Relaxed structures: Ti4InSbN2

One point defect at a time was put into Ti4InSbN2: In vacancy; In-on-Sb antisite; N interstitial. The perfect cell has 32 atoms. Its lattice was held, and the atoms relaxed.

Ti4InSbN2 (P-6m2), relaxed in PBEsol:
{"group": "P-6m2", "cell": {"a": 3.154, "c": 13.17}, "sites": [["In", "1a", 0, 0, 0], ["N", "2i", "2/3", "1/3", 0.2556], ["Sb", "1d", "1/3", "2/3", 0.5], ["Ti", "2g", 0, 0, 0.3352], ["Ti", "2h", "1/3", "2/3", 0.1791]]}

Ti4InSbN2 (P-6m2), relaxed in r2SCAN+D3(BJ):
{"group": "P-6m2", "cell": {"a": 3.165, "c": 13.152}, "sites": [["In", "1a", 0, 0, 0], ["N", "2i", "2/3", "1/3", 0.2561], ["Sb", "1d", "1/3", "2/3", 0.5], ["Ti", "2g", 0, 0, 0.3365], ["Ti", "2h", "1/3", "2/3", 0.1789]]}

A neutral In vacancy in Ti4InSbN2 (P-6m2), 32-atom cell, relaxed in r2SCAN:
{"group": "P-6m2", "cell": {"a": 6.369, "c": 13.227}, "sites": [["In", "3j", 0.5009, 0.0018, 0], ["N", "2h", "1/3", "2/3", 0.2535], ["N", "6n", 0.3362, 0.1681, 0.2551], ["Sb", "1f", "2/3", "1/3", 0.5], ["Sb", "3k", 0.1657, 0.3314, 0.5], ["Ti", "2g", 0, 0, 0.3318], ["Ti", "2i", "2/3", "1/3", 0.1782], ["Ti", "6n", 0.0004, 0.5002, 0.3351], ["Ti", "6n", 0.1679, 0.3359, 0.1798]]}

A neutral In vacancy in Ti4InSbN2 (P-6m2), 32-atom cell, relaxed in PBEsol:
{"group": "P-6m2", "cell": {"a": 6.308, "c": 13.17}, "sites": [["In", "3j", 0.5011, 0.0021, 0], ["N", "2h", "1/3", "2/3", 0.2532], ["N", "6n", 0.3351, 0.1676, 0.2545], ["Sb", "1f", "2/3", "1/3", 0.5], ["Sb", "3k", 0.1659, 0.3318, 0.5], ["Ti", "2g", 0, 0, 0.3319], ["Ti", "2i", "2/3", "1/3", 0.178], ["Ti", "6n", 0.0001, 0.5, 0.3346], ["Ti", "6n", 0.1679, 0.3357, 0.179]]}

A neutral In vacancy in Ti4InSbN2 (P-6m2), 32-atom cell, relaxed in r2SCAN+D3(BJ):
{"group": "P-6m2", "cell": {"a": 6.33, "c": 13.152}, "sites": [["In", "3j", 0.1677, 0.3354, 0], ["N", "2g", 0, 0, 0.2529], ["N", "6n", 0.0027, 0.5013, 0.2548], ["Sb", "1d", "1/3", "2/3", 0.5], ["Sb", "3k", 0.3352, 0.1676, 0.5], ["Ti", "2h", "1/3", "2/3", 0.1775], ["Ti", "2i", "2/3", "1/3", 0.3325], ["Ti", "6n", 0.1664, 0.3328, 0.3355], ["Ti", "6n", 0.3317, 0.1659, 0.1786]]}

A neutral In-on-Sb antisite in Ti4InSbN2 (P-6m2), 32-atom cell, relaxed in r2SCAN:
{"group": "P-6m2", "cell": {"a": 6.369, "c": 13.227}, "sites": [["In", "1b", 0, 0, 0.5], ["In", "1c", "1/3", "2/3", 0], ["In", "3j", 0.3331, 0.1666, 0], ["N", "2i", "2/3", "1/3", 0.2535], ["N", "6n", 0.1664, 0.3329, 0.2543], ["Sb", "3k", 0.5005, 0.001, 0.5], ["Ti", "2g", 0, 0, 0.1777], ["Ti", "2h", "1/3", "2/3", 0.3337], ["Ti", "6n", 0, 0.5, 0.1775], ["Ti", "6n", 0.3347, 0.1673, 0.3327]]}

A neutral In-on-Sb antisite in Ti4InSbN2 (P-6m2), 32-atom cell, relaxed in PBEsol:
{"group": "P-6m2", "cell": {"a": 6.308, "c": 13.17}, "sites": [["In", "1a", 0, 0, 0], ["In", "1f", "2/3", "1/3", 0.5], ["In", "3j", 0.5001, 0.0002, 0], ["N", "2h", "1/3", "2/3", 0.253], ["N", "6n", 0.3337, 0.1668, 0.254], ["Sb", "3k", 0.1673, 0.3345, 0.5], ["Ti", "2g", 0, 0, 0.3334], ["Ti", "2i", "2/3", "1/3", 0.1774], ["Ti", "6n", 0.0015, 0.5007, 0.3324], ["Ti", "6n", 0.1666, 0.3332, 0.1771]]}

A neutral In-on-Sb antisite in Ti4InSbN2 (P-6m2), 32-atom cell, relaxed in r2SCAN+D3(BJ):
{"group": "P-6m2", "cell": {"a": 6.33, "c": 13.152}, "sites": [["In", "1b", 0, 0, 0.5], ["In", "1c", "1/3", "2/3", 0], ["In", "3j", 0.3331, 0.1666, 0], ["N", "2i", "2/3", "1/3", 0.2533], ["N", "6n", 0.1665, 0.3329, 0.2542], ["Sb", "3k", 0.5005, 0.001, 0.5], ["Ti", "2g", 0, 0, 0.177], ["Ti", "2h", "1/3", "2/3", 0.3344], ["Ti", "6n", 0.0001, 0.5, 0.1767], ["Ti", "6n", 0.3349, 0.1674, 0.3335]]}

A neutral N interstitial in Ti4InSbN2 (P-6m2), 32-atom cell, relaxed in r2SCAN:
{"group": "P3m1", "cell": {"a": 6.369, "c": 13.227}, "sites": [["In", "1a", 0, 0, 0.0371], ["In", "3d", 0.003, 0.5015, 0.0009], ["N", "1a", 0, 0, 0.8864], ["N", "1b", "1/3", "2/3", 0.2631], ["N", "1b", "1/3", "2/3", 0.7385], ["N", "3d", 0.334, 0.167, 0.2601], ["N", "3d", 0.3373, 0.1686, 0.7361], ["Sb", "1c", "2/3", "1/3", 0.499], ["Sb", "3d", 0.1672, 0.3344, 0.4983], ["Ti", "1a", 0, 0, 0.3396], ["Ti", "1a", 0, 0, 0.653], ["Ti", "1c", "2/3", "1/3", 0.1825], ["Ti", "1c", "2/3", "1/3", 0.8165], ["Ti", "3d", 0.0016, 0.5008, 0.6594], ["Ti", "3d", 0.1566, 0.3133, 0.8162], ["Ti", "3d", 0.17, 0.34, 0.1867], ["Ti", "3d", 0.501, 0.0019, 0.3396]]}

A neutral N interstitial in Ti4InSbN2 (P-6m2), 32-atom cell, relaxed in PBEsol:
{"group": "P3m1", "cell": {"a": 6.308, "c": 13.17}, "sites": [["In", "1a", 0, 0, 0.0377], ["In", "3d", 0.0026, 0.5013, 0.0007], ["N", "1a", 0, 0, 0.8872], ["N", "1b", "1/3", "2/3", 0.2628], ["N", "1b", "1/3", "2/3", 0.7395], ["N", "3d", 0.3342, 0.1671, 0.2593], ["N", "3d", 0.3367, 0.1684, 0.7365], ["Sb", "1c", "2/3", "1/3", 0.4991], ["Sb", "3d", 0.167, 0.3341, 0.4983], ["Ti", "1a", 0, 0, 0.3384], ["Ti", "1a", 0, 0, 0.6543], ["Ti", "1c", "2/3", "1/3", 0.1818], ["Ti", "1c", "2/3", "1/3", 0.8166], ["Ti", "3d", 0.0017, 0.5008, 0.6603], ["Ti", "3d", 0.1573, 0.3147, 0.8166], ["Ti", "3d", 0.1701, 0.3403, 0.1863], ["Ti", "3d", 0.5011, 0.0021, 0.3387]]}

A neutral N interstitial in Ti4InSbN2 (P-6m2), 32-atom cell, relaxed in r2SCAN+D3(BJ):
{"group": "P3m1", "cell": {"a": 6.33, "c": 13.152}, "sites": [["In", "1a", 0, 0, 0.0372], ["In", "3d", 0.003, 0.5015, 0.0008], ["N", "1a", 0, 0, 0.8865], ["N", "1b", "1/3", "2/3", 0.2631], ["N", "1b", "1/3", "2/3", 0.7388], ["N", "3d", 0.3342, 0.1671, 0.2598], ["N", "3d", 0.3372, 0.1686, 0.7363], ["Sb", "1c", "2/3", "1/3", 0.499], ["Sb", "3d", 0.1671, 0.3342, 0.4983], ["Ti", "1a", 0, 0, 0.3399], ["Ti", "1a", 0, 0, 0.653], ["Ti", "1c", "2/3", "1/3", 0.1813], ["Ti", "1c", "2/3", "1/3", 0.8173], ["Ti", "3d", 0.0016, 0.5008, 0.6589], ["Ti", "3d", 0.1575, 0.315, 0.817], ["Ti", "3d", 0.1703, 0.3405, 0.1861], ["Ti", "3d", 0.501, 0.0021, 0.34]]}
